Computed properties of V2InO6 (C2/m)

The starting structure is a calculated one from the Alexandria database (agm003495967).

We optimised the atoms and lattice with plane-wave r2SCAN in VASP, keeping the symmetry. For comparison we relaxed it with PBEsol (VASP) and the machine-learned potential PET-OMat-S.

Computing times, on virtual CPUs of a shared AMD EPYC server
Method | k-points | One run
r2SCAN (VASP) | 10×10×5 | not given
r2SCAN (GPAW) | 10×10×5 | 24 min on 8 CPUs
PBEsol (VASP) | 10×10×5 | not given
TM (VASP) | 10×10×5 | not given
HSE06 (VASP) | 6×6×3 | not given
PET-OMat-S | n/a | under 1 s on 1 CPU
PBEsol+DMFT (w2dynamics) | 10×10×10 | not given
One run is the wall time to compute the 9-atom cell from scratch, at fixed geometry with those k-points, plus any analysis of its bands, orbitals and charges, which differs between methods. DMFT's k-points and times are for primitive cells, which can have fewer atoms, and one run covers its bands and all the iterations of its loop.

A machine-learned potential finds that this structure, once disturbed, distorts and gains at least 11 meV per atom. The spins were started parallel, and another order may lie lower.

The crystal is monoclinic (C2/m). Its primitive cell in JSON:
{"lattice_angstrom": [[5.0449, -0.0029, 0.0109], [3.7873, 3.3328, 0.0109], [-2.7291, -1.0289, 6.1014]], "species": ["O", "O", "O", "O", "O", "O", "V", "V", "In"], "fractional": [[0.0237, 0.0237, 0.6968], [0.9763, 0.9763, 0.3032], [0.2964, 0.2964, 0.4239], [0.7036, 0.7036, 0.5761], [0.3464, 0.3464, 0.8837], [0.6536, 0.6536, 0.1163], [0.1785, 0.1785, 0.6245], [0.8215, 0.8215, 0.3755], [0.0, 0.0, 0.0]]}

At 0 K, PET-OMat-S finds it unstable, with imaginary vibration at the zone centre (down to 528i cm⁻¹).

Property | Method and value
Formation energy (eV/atom) | r2SCAN gives −2.393, PBEsol gives −2.208
Spin moment per atom (μB) | r2SCAN gives 0.11, PBEsol gives 0.11
Volume per atom (Å³) | r2SCAN gives 11.42, PBEsol gives 11.33, PET-OMat-S gives 11.97
Bulk modulus (GPa) | PET-OMat-S gives 127

It has no band gap in r2SCAN, and the states at the Fermi level are mainly V d. Dynamical mean-field theory (PBEsol+DMFT in w2dynamics; U = 5.8 eV and J = 0.64 eV on V d; a static U of 8 eV on O p) describes the paramagnet at 600 K. Such results depend on U and J, and some true Mott insulators stay metals. The paramagnet is a Fermi liquid. It has a mass enhancement of 1.6 and no large unscreened d moment.